Relaxed structures: Hg2GeSe4

One point defect at a time was put into Hg2GeSe4: Ge vacancy; Cu interstitial. The perfect cell has 35 atoms. Its lattice was held, and the atoms relaxed.

Hg2GeSe4 (I-4), relaxed in r2SCAN+D3(BJ):
{"group": "I-4", "cell": {"a": 5.722, "c": 11.319}, "sites": [["Ge", "2b", 0, 0, 0.5], ["Hg", "2a", 0, 0, 0], ["Hg", "2d", 0, 0.5, 0.75], ["Se", "8g", 0.1913, 0.7397, 0.3684]]}

A neutral Ge vacancy in Hg2GeSe4 (I-4), 35-atom cell, relaxed in r2SCAN:
{"group": "C2", "cell": {"a": 18.215, "b": 11.478, "c": 12.88, "beta": 135.0}, "sites": [["Ge", "4c", 0.1023, 0.9964, 0.9008], ["Ge", "4c", 0.2055, 0.498, 0.2954], ["Hg", "2a", 0, 0.744, 0], ["Hg", "2b", 0, 0.9953, 0.5], ["Hg", "4c", 0.0852, 0.2664, 0.3921], ["Hg", "4c", 0.1019, 0.483, 0.9105], ["Hg", "4c", 0.1716, 0.7112, 0.7704], ["Hg", "4c", 0.1994, 0.009, 0.3151], ["Se", "4c", 0.0087, 0.6109, 0.3425], ["Se", "4c", 0.0429, 0.8708, 0.2157], ["Se", "4c", 0.0648, 0.3658, 0.1818], ["Se", "4c", 0.0772, 0.1277, 0.7328], ["Se", "4c", 0.0978, 0.4586, 0.5246], ["Se", "4c", 0.137, 0.1259, 0.0759], ["Se", "4c", 0.1556, 0.8626, 0.588], ["Se", "4c", 0.1745, 0.6306, 0.1256], ["Se", "4c", 0.2371, 0.8601, 0.0037], ["Se", "4c", 0.2421, 0.6409, 0.4613]]}

A neutral Ge vacancy in Hg2GeSe4 (I-4), 35-atom cell, relaxed in PBEsol:
{"group": "C2", "cell": {"a": 17.976, "b": 11.274, "c": 12.711, "beta": 135.0}, "sites": [["Ge", "4c", 0.1007, 0.9946, 0.8997], ["Ge", "4c", 0.2044, 0.4971, 0.2944], ["Hg", "2a", 0, 0.7437, 0], ["Hg", "2b", 0, 0.9937, 0.5], ["Hg", "4c", 0.0858, 0.2658, 0.3927], ["Hg", "4c", 0.1021, 0.4862, 0.9088], ["Hg", "4c", 0.1751, 0.715, 0.7758], ["Hg", "4c", 0.2005, 0.0087, 0.3153], ["Se", "4c", 0.0094, 0.6158, 0.3436], ["Se", "4c", 0.0469, 0.8649, 0.223], ["Se", "4c", 0.0606, 0.3623, 0.1759], ["Se", "4c", 0.0797, 0.129, 0.7333], ["Se", "4c", 0.0969, 0.4583, 0.5267], ["Se", "4c", 0.1324, 0.1283, 0.0739], ["Se", "4c", 0.1542, 0.8579, 0.5829], ["Se", "4c", 0.1777, 0.6339, 0.1266], ["Se", "4c", 0.2384, 0.6446, 0.4597], ["Se", "4c", 0.2396, 0.8562, 0.01]]}

A neutral Cu interstitial in Hg2GeSe4 (I-4), 35-atom cell, relaxed in r2SCAN:
{"group": "I-4", "cell": {"a": 12.88, "c": 11.478}, "sites": [["Cu", "2b", 0, 0, 0.5], ["Ge", "2c", 0, 0.5, 0.25], ["Ge", "8g", 0.0965, 0.8021, 0.749], ["Hg", "2a", 0, 0, 0], ["Hg", "2d", 0, 0.5, 0.75], ["Hg", "8g", 0.1025, 0.3098, 0.5122], ["Hg", "8g", 0.1083, 0.7933, 0.246], ["Se", "8g", 0.0222, 0.6416, 0.1194], ["Se", "8g", 0.0442, 0.1732, 0.8802], ["Se", "8g", 0.0549, 0.1397, 0.3779], ["Se", "8g", 0.0765, 0.659, 0.6193], ["Se", "8g", 0.2224, 0.2381, 0.1186]]}

A neutral Cu interstitial in Hg2GeSe4 (I-4), 35-atom cell, relaxed in PBEsol:
{"group": "I-4", "cell": {"a": 12.711, "c": 11.274}, "sites": [["Cu", "2b", 0, 0, 0.5], ["Ge", "2c", 0, 0.5, 0.25], ["Ge", "8g", 0.0966, 0.8008, 0.7506], ["Hg", "2a", 0, 0, 0], ["Hg", "2d", 0, 0.5, 0.75], ["Hg", "8g", 0.1017, 0.3101, 0.5117], ["Hg", "8g", 0.1092, 0.7932, 0.2435], ["Se", "8g", 0.018, 0.6438, 0.1152], ["Se", "8g", 0.0466, 0.1771, 0.8862], ["Se", "8g", 0.0531, 0.1403, 0.3774], ["Se", "8g", 0.0798, 0.656, 0.6159], ["Se", "8g", 0.2209, 0.2412, 0.1142]]}

A neutral Cu interstitial in Hg2GeSe4 (I-4), 35-atom cell, relaxed in r2SCAN+D3(BJ):
{"group": "I-4", "cell": {"a": 12.794, "c": 11.319}, "sites": [["Cu", "2b", 0, 0, 0.5], ["Ge", "2c", 0, 0.5, 0.25], ["Ge", "8g", 0.0969, 0.802, 0.7497], ["Hg", "2a", 0, 0, 0], ["Hg", "2d", 0, 0.5, 0.75], ["Hg", "8g", 0.1018, 0.3098, 0.5129], ["Hg", "8g", 0.1093, 0.7927, 0.2442], ["Se", "8g", 0.0202, 0.6419, 0.1173], ["Se", "8g", 0.0446, 0.175, 0.8826], ["Se", "8g", 0.054, 0.1401, 0.3772], ["Se", "8g", 0.0787, 0.6586, 0.618], ["Se", "8g", 0.2214, 0.239, 0.1162]]}
